Computed properties of SrCuZn2Sn (Imm2)

SrCuZn2Sn was derived from SrAuZn2Sn (Imm2) by replacing Au by Cu.

How was it computed?
The DFT code relaxed the cell in r2SCAN, with the DFT code's soft PAW datasets, plane waves to 500 eV, Gaussian smearing of 0.1 eV. A copy was also relaxed with the hybrid HSE06.

Computing times, on virtual CPUs of a shared AMD EPYC server
Method | k-points | One run
r2SCAN | 10×10×10 | 1.7 min on 1 CPU
r2SCAN+rVV10+SOC | 10×10×10 | 2.1 min on 2 CPUs
HSE06 | 8×8×8 | 82 s on 6 CPUs
One run is the wall time to compute the 5-atom cell from scratch, at fixed geometry with those k-points, plus any analysis of its bands, orbitals and charges, which differs between methods.

The plasma energy is the unscreened one, from the bands' slopes on the Fermi surface, which was sampled on a fine grid of its own, and not on the k-mesh. It is not the plasmon's energy, which is shifted by transitions between bands. Among metals that have been measured, Drude fits to optical data mostly come within 10% of such values for simple and noble metals. They are up to about 40% lower for transition metals and their compounds, and lower still for strongly correlated ones. The mean over directions is a root mean square. The resistivity is only the part that phonons cause in a perfect, ordered crystal, by the Boltzmann equation with harmonic phonons and no thermal expansion. In tests, half of 74 compounds measured 1.1 to 2 times r2SCAN's value, or 1.2 to 2.1 times PBEsol's, in part from their defects. A quarter measured more, carbides often several times as much, and a few about a third less than was computed. The mean over directions is the inverse of the mean conductivity, and is near a polycrystal's value. HSE06 tends to make a metal's bands too wide and its moments too large, so a GGA is often nearer to measurement.

Where are the atoms?
The crystal is orthorhombic (Imm2). Its primitive cell in JSON:
{"lattice_angstrom": [[-4.3416, 0.0, 0.0], [0.0, 4.3645, 0.0], [2.1708, -2.1823, -5.5322]], "species": ["Zn", "Zn", "Sr", "Sn", "Cu"], "fractional": [[0.3934, 0.3934, 0.7869], [0.2432, 0.7432, 0.4864], [0.9984, 0.9984, 0.9968], [0.7443, 0.2443, 0.4885], [0.6163, 0.6163, 0.2326]]}

What does the calculation predict?
Method | Formation energy (eV/atom) | Volume per atom (Å³) | Resistivity from phonons at 300 K (mean over directions), in μΩ cm | Drude plasma energy (mean over directions), in eV
r2SCAN | −0.285 | 20.97 | 21.0 | 5.65
HSE06 | −0.268 | 21.65 | n/a | n/a

It has no band gap in r2SCAN. It has none in HSE06 either.

What is known of its stability?
At 0 K, r2SCAN finds no imaginary vibration in a supercell of 135 atoms.